Relaxed structures: CdZn4S2Se3

In CdZn4S2Se3, every Zn atom was replaced by Be or Mg. Each began in the structure of CdZn4S2Se3, and the atoms and the lattice relaxed within its symmetry.

CdZn4S2Se3 (I-4m2), relaxed in r2SCAN (VASP):
{"group": "I-4m2", "cell": {"a": 3.978, "c": 28.435}, "sites": [["Cd", "2b", 0, 0, 0.5], ["S", "4f", 0, 0.5, 0.6549], ["Se", "2c", 0, 0.5, 0.25], ["Se", "4f", 0, 0.5, 0.0601], ["Zn", "4e", 0, 0, 0.1099], ["Zn", "4e", 0, 0, 0.3]]}

CdZn4S2Se3 (I-4m2), relaxed in r2SCAN-L (VASP):
{"group": "I-4m2", "cell": {"a": 3.984, "c": 28.525}, "sites": [["Cd", "2b", 0, 0, 0.5], ["S", "4f", 0, 0.5, 0.6553], ["Se", "2c", 0, 0.5, 0.25], ["Se", "4f", 0, 0.5, 0.0605], ["Zn", "4e", 0, 0, 0.1104], ["Zn", "4e", 0, 0, 0.2999]]}

CdZn4S2Se3 (I-4m2), relaxed in HSE06 (VASP):
{"group": "I-4m2", "cell": {"a": 3.997, "c": 28.612}, "sites": [["Cd", "2b", 0, 0, 0.5], ["S", "4f", 0, 0.5, 0.6547], ["Se", "2c", 0, 0.5, 0.25], ["Se", "4f", 0, 0.5, 0.0595], ["Zn", "4e", 0, 0, 0.1094], ["Zn", "4e", 0, 0, 0.3001]]}

CdZn4S2Se3 (I-4m2), relaxed in PBEsol+D3(BJ) (SIESTA):
{"group": "I-4m2", "cell": {"a": 3.952, "c": 28.23}, "sites": [["Cd", "2b", 0, 0, 0.5], ["S", "4f", 0, 0.5, 0.6548], ["Se", "2c", 0, 0.5, 0.25], ["Se", "4f", 0, 0.5, 0.0596], ["Zn", "4e", 0, 0, 0.1099], ["Zn", "4e", 0, 0, 0.3004]]}

CdBe4S2Se3 (I-4m2), relaxed in r2SCAN (VASP):
{"group": "I-4m2", "cell": {"a": 3.659, "c": 26.908}, "sites": [["Be", "4e", 0, 0, 0.1158], ["Be", "4e", 0, 0, 0.2979], ["Cd", "2b", 0, 0, 0.5], ["S", "4f", 0, 0.5, 0.6591], ["Se", "2c", 0, 0.5, 0.25], ["Se", "4f", 0, 0.5, 0.0688]]}

CdBe4S2Se3 (I-4m2), relaxed in HSE06 (VASP):
{"group": "I-4m2", "cell": {"a": 3.644, "c": 26.845}, "sites": [["Be", "4e", 0, 0, 0.116], ["Be", "4e", 0, 0, 0.2979], ["Cd", "2b", 0, 0, 0.5], ["S", "4f", 0, 0.5, 0.6592], ["Se", "2c", 0, 0.5, 0.25], ["Se", "4f", 0, 0.5, 0.0691]]}

CdMg4S2Se3 (I-4m2), relaxed in r2SCAN (VASP):
{"group": "I-4m2", "cell": {"a": 4.156, "c": 29.16}, "sites": [["Cd", "2b", 0, 0, 0.5], ["Mg", "4e", 0, 0, 0.1068], ["Mg", "4e", 0, 0, 0.3012], ["S", "4f", 0, 0.5, 0.6528], ["Se", "2c", 0, 0.5, 0.25], ["Se", "4f", 0, 0.5, 0.0559]]}

CdMg4S2Se3 (I-4m2), relaxed in r2SCAN-L (VASP):
{"group": "I-4m2", "cell": {"a": 4.144, "c": 29.104}, "sites": [["Cd", "2b", 0, 0, 0.5], ["Mg", "4e", 0, 0, 0.1075], ["Mg", "4e", 0, 0, 0.3011], ["S", "4f", 0, 0.5, 0.6532], ["Se", "2c", 0, 0.5, 0.25], ["Se", "4f", 0, 0.5, 0.0567]]}

CdMg4S2Se3 (I-4m2), relaxed in HSE06 (VASP):
{"group": "I-4m2", "cell": {"a": 4.158, "c": 29.211}, "sites": [["Cd", "2b", 0, 0, 0.5], ["Mg", "4e", 0, 0, 0.1067], ["Mg", "4e", 0, 0, 0.3012], ["S", "4f", 0, 0.5, 0.6528], ["Se", "2c", 0, 0.5, 0.25], ["Se", "4f", 0, 0.5, 0.0558]]}

CdMg4S2Se3 (I-4m2), relaxed in PBEsol+D3(BJ) (SIESTA):
{"group": "I-4m2", "cell": {"a": 4.154, "c": 28.855}, "sites": [["Cd", "2b", 0, 0, 0.5], ["Mg", "4e", 0, 0, 0.1063], ["Mg", "4e", 0, 0, 0.3016], ["S", "4f", 0, 0.5, 0.6523], ["Se", "2c", 0, 0.5, 0.25], ["Se", "4f", 0, 0.5, 0.0552]]}
